Relaxed structures: Hf3Ta4C7

One point defect at a time was put into Hf3Ta4C7: C vacancy (site 1 of 4); Ta-on-Hf antisite (site 2 of 2); Ta vacancy (site 2 of 2). The perfect cell has 42 atoms. Its lattice was held, and the atoms relaxed.

Hf3Ta4C7 (C2/m), relaxed in r2SCAN:
{"group": "C2/m", "cell": {"a": 5.559, "b": 3.21, "c": 18.389, "beta": 95.78}, "sites": [["C", "2a", 0, 0, 0], ["C", "4i", 0.0742, 0.5, 0.7227], ["C", "4i", 0.1419, 0, 0.4257], ["C", "4i", 0.213, 0.5, 0.1388], ["Hf", "2d", 0, 0.5, 0.5], ["Hf", "4i", 0.2158, 0, 0.6471], ["Ta", "4i", 0.0692, 0, 0.2082], ["Ta", "4i", 0.1429, 0.5, 0.9298]]}

Hf3Ta4C7 (C2/m), relaxed in PBEsol:
{"group": "C2/m", "cell": {"a": 5.526, "b": 3.19, "c": 18.284, "beta": 95.78}, "sites": [["C", "2a", 0, 0, 0], ["C", "4i", 0.0742, 0.5, 0.7225], ["C", "4i", 0.1419, 0, 0.4258], ["C", "4i", 0.213, 0.5, 0.1389], ["Hf", "2d", 0, 0.5, 0.5], ["Hf", "4i", 0.2158, 0, 0.6471], ["Ta", "4i", 0.0692, 0, 0.2083], ["Ta", "4i", 0.1431, 0.5, 0.9299]]}

A neutral C vacancy (site 1 of 4) in Hf3Ta4C7 (C2/m), 42-atom cell, relaxed in r2SCAN:
41
Lattice="0 5.5592 0 4.8144 2.7796 0 -1.6048 -0.9265 -18.2957" pbc="T T T"
Ta 1.605 0.966 -17.002
Ta 0.034 3.686 -17.002
Ta 3.175 3.686 -17.003
C 0 0 -15.76
C 3.209 5.559 -15.76
C 1.605 2.78 -15.738
Ta 0.017 1.863 -14.484
Ta 3.192 1.863 -14.485
Ta 1.604 4.613 -14.485
C 1.605 0.927 -13.223
C 0 3.706 -13.223
C 3.209 3.706 -13.219
Hf -0.002 0.001 -11.828
Hf 1.607 2.781 -11.811
Hf 3.21 5.557 -11.828
C 0.003 1.855 -10.503
C 1.603 4.633 -10.504
C 3.209 7.41 -10.504
Hf -0.001 3.706 -9.166
Hf 1.605 6.485 -9.166
Hf 3.21 3.706 -9.118
C 1.6 2.777 -7.767
C 0.005 5.557 -7.768
C 3.21 5.565 -7.768
Hf 0.07 1.893 -6.49
Hf 1.535 4.673 -6.49
Hf 3.209 7.332 -6.49
C 1.605 0.926 -5.092
C 0 3.706 -5.092
Ta 1.483 2.709 -3.772
Ta 0.123 5.489 -3.772
Ta 3.211 5.701 -3.772
C -0.003 1.851 -2.568
C 3.21 1.856 -2.568
C 1.608 4.632 -2.568
Ta 3.21 3.706 -1.41
Ta 1.605 0.927 -1.234
Ta 0 3.706 -1.234
C 1.611 2.783 -0.009
C 4.809 2.783 -0.009
C 3.21 5.553 -0.009

A neutral C vacancy (site 1 of 4) in Hf3Ta4C7 (C2/m), 42-atom cell, relaxed in PBEsol:
41
Lattice="0 5.5261 0 4.7857 2.763 0 -1.5952 -0.921 -18.1912" pbc="T T T"
Ta 1.595 0.947 -16.907
Ta 0.022 3.671 -16.907
Ta 3.168 3.671 -16.907
C 0 0 -15.666
C 1.595 2.763 -15.651
C 3.19 5.526 -15.666
Ta 0.009 1.847 -14.398
Ta 3.182 1.847 -14.398
Ta 1.595 4.595 -14.398
C 1.595 0.921 -13.143
C -0.001 3.684 -13.143
C 3.191 3.684 -13.14
Hf -0.002 0.001 -11.76
Hf 1.597 2.764 -11.751
Hf 3.19 5.524 -11.76
C 0.002 1.843 -10.44
C 1.593 4.606 -10.441
C 3.19 7.366 -10.441
Hf 1.595 0.921 -9.114
Hf 0 3.684 -9.114
Hf 3.19 3.684 -9.069
C 1.589 2.76 -7.725
C 0.006 5.523 -7.724
C 3.191 5.533 -7.724
Hf 0.066 1.88 -6.451
Hf 1.529 4.643 -6.451
Hf 3.19 7.292 -6.451
C 1.596 0.921 -5.066
C 0 3.684 -5.066
Ta 1.484 2.699 -3.756
Ta 0.112 5.462 -3.756
Ta 3.191 5.655 -3.756
C -0.003 1.84 -2.554
C 3.191 1.846 -2.554
C 1.599 4.604 -2.554
Ta 3.191 3.684 -1.379
Ta 1.595 0.921 -1.238
Ta 0 3.684 -1.238
C 1.603 2.767 -0.008
C 4.778 2.767 -0.009
C 3.19 5.517 -0.009

A neutral Ta-on-Hf antisite (site 2 of 2) in Hf3Ta4C7 (C2/m), 42-atom cell, relaxed in r2SCAN:
{"group": "C2/m", "cell": {"a": 5.559, "b": 9.629, "c": 18.389, "beta": 95.78}, "sites": [["C", "2b", 0, 0.5, 0], ["C", "4g", 0, 0.1667, 0], ["C", "4i", 0.0739, 0, 0.7216], ["C", "4i", 0.1476, 0.5, 0.4274], ["C", "4i", 0.2133, 0, 0.1392], ["C", "8j", 0.074, 0.3333, 0.7219], ["C", "8j", 0.1398, 0.164, 0.4274], ["C", "8j", 0.213, 0.3332, 0.1392], ["Hf", "4h", 0, 0.3333, 0.5], ["Hf", "4i", 0.2148, 0.5, 0.6463], ["Hf", "8j", 0.2157, 0.167, 0.6463], ["Ta", "2c", 0, 0, 0.5], ["Ta", "4i", 0.0695, 0.5, 0.2087], ["Ta", "4i", 0.1429, 0, 0.9292], ["Ta", "8j", 0.0695, 0.1666, 0.2087], ["Ta", "8j", 0.143, 0.3334, 0.9293]]}

A neutral Ta-on-Hf antisite (site 2 of 2) in Hf3Ta4C7 (C2/m), 42-atom cell, relaxed in PBEsol:
{"group": "C2/m", "cell": {"a": 5.526, "b": 9.571, "c": 18.284, "beta": 95.78}, "sites": [["C", "2b", 0, 0.5, 0], ["C", "4g", 0, 0.1667, 0], ["C", "4i", 0.0738, 0, 0.7214], ["C", "4i", 0.1474, 0.5, 0.4275], ["C", "4i", 0.2133, 0, 0.1394], ["C", "8j", 0.0739, 0.3333, 0.7217], ["C", "8j", 0.1399, 0.1642, 0.4275], ["C", "8j", 0.213, 0.3333, 0.1393], ["Hf", "4h", 0, 0.3333, 0.5], ["Hf", "4i", 0.2147, 0.5, 0.6463], ["Hf", "8j", 0.2157, 0.167, 0.6463], ["Ta", "2c", 0, 0, 0.5], ["Ta", "4i", 0.0697, 0.5, 0.2089], ["Ta", "4i", 0.143, 0, 0.9295], ["Ta", "8j", 0.0696, 0.1666, 0.2089], ["Ta", "8j", 0.1431, 0.3333, 0.9296]]}

A neutral Ta vacancy (site 2 of 2) in Hf3Ta4C7 (C2/m), 42-atom cell, relaxed in r2SCAN:
41
Lattice="0 5.5592 0 4.8144 2.7796 0 -1.6048 -0.9265 -18.2957" pbc="T T T"
Ta 1.605 0.926 -17.049
Ta 0 3.706 -17.049
C 1.566 2.757 -15.727
C 0.039 5.537 -15.727
C 3.209 5.604 -15.727
Ta -0.043 1.828 -14.542
Ta 3.21 1.902 -14.54
Ta 1.647 4.608 -14.54
C 1.605 0.926 -13.24
C 0 3.706 -13.24
C 3.209 3.706 -13.231
Hf 1.598 2.776 -11.858
Hf 0.007 5.556 -11.858
Hf 3.21 5.567 -11.858
C -0.002 1.852 -10.517
C 3.209 1.855 -10.516
C 1.606 4.632 -10.516
Hf 1.606 0.927 -9.152
Hf 0 3.707 -9.152
Hf 3.209 3.706 -9.154
C 0 0.001 -7.788
C 1.604 2.779 -7.788
C 3.211 5.558 -7.788
Hf 0 1.853 -6.465
Hf 3.21 1.854 -6.446
Hf 1.605 4.633 -6.446
C 1.602 0.928 -5.06
C 0 3.703 -5.06
C 3.212 3.708 -5.06
Ta 0 0.021 -3.786
Ta 1.587 2.77 -3.786
Ta 3.228 5.549 -3.786
C 0 1.853 -2.541
C 3.21 1.853 -2.532
C 1.605 4.633 -2.532
Ta 1.528 0.97 -1.213
Ta 0 3.618 -1.213
Ta 3.286 3.75 -1.212
C 1.643 2.801 -0.019
C 0 5.516 -0.019
C 3.172 5.581 -0.019

A neutral Ta vacancy (site 2 of 2) in Hf3Ta4C7 (C2/m), 42-atom cell, relaxed in PBEsol:
41
Lattice="0 5.5261 0 4.7857 2.763 0 -1.5952 -0.921 -18.1912" pbc="T T T"
Ta -0.001 3.684 -16.943
Ta 1.595 6.446 -16.943
C 1.568 2.748 -15.647
C 0.027 5.51 -15.648
C 3.19 5.557 -15.648
Ta -0.041 1.818 -14.452
Ta 3.19 1.888 -14.451
Ta 1.635 4.582 -14.451
C 1.595 0.921 -13.165
C 0 3.684 -13.165
C 3.19 3.684 -13.154
Hf 1.589 2.759 -11.793
Hf 0.006 5.523 -11.792
Hf 3.191 5.533 -11.792
C -0.002 1.841 -10.456
C 3.19 1.844 -10.455
C 1.597 4.604 -10.455
Hf 1.596 0.921 -9.101
Hf 0 3.684 -9.101
Hf 3.19 3.684 -9.102
C 0 0.001 -7.746
C 1.595 2.763 -7.746
C 3.191 5.525 -7.746
Hf 0 1.842 -6.424
Hf 3.191 1.843 -6.41
Hf 1.596 4.605 -6.41
C 1.593 0.922 -5.034
C 0 3.682 -5.034
C 3.193 3.685 -5.034
Ta 0 0.016 -3.768
Ta 1.583 2.756 -3.767
Ta 3.204 5.518 -3.768
C 0 1.842 -2.523
C 3.191 1.842 -2.512
C 1.595 4.606 -2.512
Ta 1.529 0.959 -1.21
Ta 0 3.607 -1.21
Ta 3.257 3.723 -1.209
C 1.622 2.778 -0.011
C 0 5.496 -0.011
C 3.164 5.541 -0.011
